Crystal record: Zn2ZrO4 (Fd-3m)

Zn2ZrO4 was derived from Zn2HfO4 (Fd-3m; itself made from Zn2SnO4 by substitution) by replacing Hf by Zr.

We optimised the atoms and lattice with plane-wave r2SCAN in our DFT code, keeping the symmetry. We then ran the hybrid HSE06 (our DFT code) on the result.

Computing times, on virtual CPUs of a shared AMD EPYC server
Method | k-points | One run
r2SCAN (our DFT code) | 5×5×5 | 19 s on 1 CPU
r2SCAN+rVV10 (our DFT code) | 5×5×5 | 13 s on 1 CPU
RS-DDH (VASP) | 3×3×3 | not given
HSE06 (our DFT code) | 3×3×3 | 37 s on 1 CPU
HSE06+BSE (VASP) | 5×5×5 | not given
One run is the wall time to compute the 14-atom cell from scratch, at fixed geometry with those k-points, plus any analysis of its bands, orbitals and charges, which differs between methods. One run of RS-DDH (VASP) leaves out the run for its permittivity. The time of a method with +BSE in its name includes its semilocal bands and screening, but not the run whose gap it borrows.

For the thermal conductivity, force constants were fitted to randomly displaced supercells, with k-meshes of their own, for the phonons' Boltzmann equation with three-phonon, four-phonon and isotope scattering. The crystal is perfect, ordered and at its 0 K volume, and conduction and scattering by electrons are left out. With r2SCAN or PBEsol, half of about 90 measured crystals came within a fifth and nine in ten within a factor of 2, not counting the softest and most anharmonic, for which no value is given. Heat that tunnels between modes is added, by Wigner's formula. A learned potential lacks long-range dipole forces, and is typically 10 to 25% from DFT.

The crystal is cubic (Fd-3m). Its primitive cell in POSCAR format:
Zn2ZrO4
1.0
0 4.3434 4.3434
4.3434 0 4.3434
4.3434 4.3434 0
O Zn Zr
8 4 2
Direct
0.3947 0.8684 0.8684
0.8684 0.3947 0.8684
0.8684 0.8684 0.3947
0.8684 0.8684 0.8684
0.8553 0.3816 0.3816
0.3816 0.8553 0.3816
0.3816 0.3816 0.8553
0.3816 0.3816 0.3816
0.125 0.625 0.625
0.625 0.125 0.625
0.625 0.625 0.125
0.625 0.625 0.625
0 0 0
0.25 0.25 0.25

Property | Method and value
Band gap (eV) | r2SCAN gives 3.52, HSE06 gives 4.61
Formation energy (eV/atom) | r2SCAN gives −2.366
Volume per atom (Å³) | r2SCAN gives 11.71
Mean lattice thermal conductivity at 300 K (W/(m K)) | r2SCAN gives 7.45

In r2SCAN the gap is nearly direct; the valence edge is mainly O p; the conduction edge is mainly Zr s, O s and Zn s. Excitons were added by the Bethe-Salpeter equation (HSE06+BSE, in VASP), on r2SCAN bands moved rigidly to the gap of HSE06. The equation's k-mesh and limited bands can put its refractive index 5% off, or 10% near the absorption edge. HSE06's gap is often 1 to 3 eV too narrow in a wide-gap crystal, and about 1 eV in a thin film, which puts the excitons too low by as much, and an index up to 15% too high. In HSE06+BSE, the mean refractive index at 589 nm is 2.08.

At 0 K, r2SCAN finds no imaginary vibration at the zone centre.